Monoclinic Cu3Pd3In2SnSb from first principles

This crystal was built from Ni6In2SnSb (Pmm2; itself made from Ni3InSb by substitution) by replacing Ni by Cu, then replacing 50% of the Cu by Pd in an ordered pattern.

How was it computed?
The geometry is from r2SCAN (VASP, 500 eV cutoff) under symmetry constraints. Values from PBEsol (GPAW) and the machine-learned potential MACE-MPA-0 follow a separate relaxation.

Computing times, on virtual CPUs of a shared Intel Xeon server
Method | k-points | One run
r2SCAN (VASP) | 7×6×4 | not given
r2SCAN (GPAW) | 7×6×4 | 7.6 min on 8 CPUs
PBEsol (GPAW) | 7×6×4 | 2.5 min on 8 CPUs
OFR2 (VASP) | 7×6×4 | not given
MACE-MPA-0 | n/a | under 1 s on 1 CPU
PBEsol+DMFT (w2dynamics) | 8×6×4 | not given
One run is the wall time to compute the 10-atom cell from scratch, at fixed geometry with those k-points, plus any analysis of its bands, orbitals and charges, which differs between methods. DMFT's k-points and times are for primitive cells, which can have fewer atoms, and one run covers its bands and all the iterations of its loop.

The density of states is a broadened average over interpolated bands, and can be 20% or more from the value at the Fermi level itself.

Where are the atoms?
data_Cu3Pd3In2SnSb
_symmetry_space_group_name_H-M 'Pm'
_symmetry_Int_Tables_number 6
_cell_length_a 5.416
_cell_length_b 4.374
_cell_length_c 7.565
_cell_angle_alpha 90
_cell_angle_beta 90.39
_cell_angle_gamma 90
loop_
_atom_site_label
_atom_site_fract_x
_atom_site_fract_y
_atom_site_fract_z
Pd1 0.752 0 0.8238
Cu1 0.2484 0 0.8327
Pd2 0.479 0.5 0.9996
Cu2 0.7517 0.5 0.3362
Pd3 0.2418 0.5 0.3427
Cu3 0.5125 0 0.5002
In1 0.988 0.5 0.9941
In2 0.0077 0 0.5026
Sn1 0.5025 0.5 0.661
Sb1 0.5164 0 0.1737

What is known of its stability?
At 0 K, MACE-MPA-0 finds a vibration that is very soft or unstable. Its r2SCAN energy of mixing from Cu6In2SnSb and Pd6In2SnSb in the Pmm2 structure is −55 meV/atom.

What does the calculation predict?
Formation energy (eV/atom): r2SCAN gives −0.225, PBEsol gives −0.234, MACE-MPA-0 gives −0.206
Volume per atom (Å³): r2SCAN gives 17.92, PBEsol gives 17.55, MACE-MPA-0 gives 18.51
Bulk modulus (GPa): MACE-MPA-0 gives 88
Density of states within 0.4 eV of E_F (states/eV per atom): r2SCAN gives 0.29, PBEsol gives 0.31

It has no band gap in r2SCAN. Dynamical mean-field theory (PBEsol+DMFT in w2dynamics; U = 5.1 eV and J = 0.7 eV on Pd d; a static U of 2 eV on Sb p) describes the paramagnet at 600 K. Such results depend on U and J, and some true Mott insulators stay metals. The paramagnet is a Fermi liquid. It has a mass enhancement of 1.0 and no large unscreened d moment.